ZnCdAl2I8 (P1)

ZnCdAl2I8 was derived from CdAlCl4 (P-1) by replacing 50% of the Cd by Zn in an ordered pattern, then replacing Cl by I.

We optimised the atoms and lattice with plane-wave r2SCAN+D3(BJ) in our DFT code. For comparison we relaxed it with the hybrid HSE06+D3(BJ) (our DFT code) and rVV10 (our DFT code).

Computing times, on virtual CPUs of a shared AMD EPYC server
Method | k-points | One run
r2SCAN+D3(BJ) (our DFT code) | 4×4×3 | 2.8 min on 2 CPUs
rVV10 (our DFT code) | 4×4×3 | 3 min on 1 CPU
r2SCAN+D3(BJ)-ATM (our DFT code) | 4×4×3 | 74 s on 2 CPUs
TASK (GPAW) | 4×4×3 | not given
DD-r2SCANH (our DFT code) | 3×3×2 | 80 s on 4 CPUs
HSE06+D3(BJ) (our DFT code) | 2×2×2 | 48 s on 2 CPUs
One run is the wall time to compute the 12-atom cell from scratch, at fixed geometry with those k-points, plus any analysis of its bands, orbitals and charges, which differs between methods. One run of DD-r2SCANH (our DFT code) leaves out the run for its permittivity. Semilocal runs correct the energies, forces and stresses of HSE06+D3(BJ) (our DFT code) for a coarse k-mesh, and a single run's time leaves them out.

Spin-orbit coupling is left out of the properties listed below, though the crystal holds I. The formation energy's elemental references include the I2 molecule. HSE06+D3(BJ) (our DFT code): In tests on layered crystals, this functional made a layer's own lattice about 1% too small, and put the layers about 3% too close. The HSE06+D3(BJ) k-mesh is coarse, which can put its gap about 0.05 eV off.

Property | r2SCAN+D3(BJ) | HSE06+D3(BJ) | rVV10
Band gap (eV) | 2.91 | 3.33 | 2.10
Formation energy (eV/atom) | −0.893 | −0.942 | −0.906
Volume per atom (Å³) | 38.99 | 36.15 | 38.28
Bulk modulus (GPa) | n/a | 13 | 13
Harmonic-mean electron mass (m_e) | 0.613 | 0.550 | 0.502

In r2SCAN+D3(BJ) the gap is indirect. Local-orbital LDA in the program SIESTA disagrees on the volume per atom, giving 33.11 Å³.

At 0 K, r2SCAN+D3(BJ) finds no imaginary vibration at the zone centre.

Triclinic, P1 (No. 1), with a = 7.339 Å, b = 7.352 Å, c = 10.318 Å, α = 75.9°, β = 83.4°, γ = 60.1°
Al (0.332, 0.409, 0.2784), (0.668, 0.588, 0.7307)
I (0.027, 0.786, 0.1856), (0.976, 0.213, 0.8192), (0.288, 0.143, 0.1804), (0.706, 0.859, 0.8257), (0.336, 0.321, 0.5256), (0.665, 0.676, 0.4820), (0.327, 0.590, 0.8205), (0.675, 0.403, 0.1844)
Zn (0.000, 0.048, 0.3567)
Cd (0.999, 0.965, 0.6108)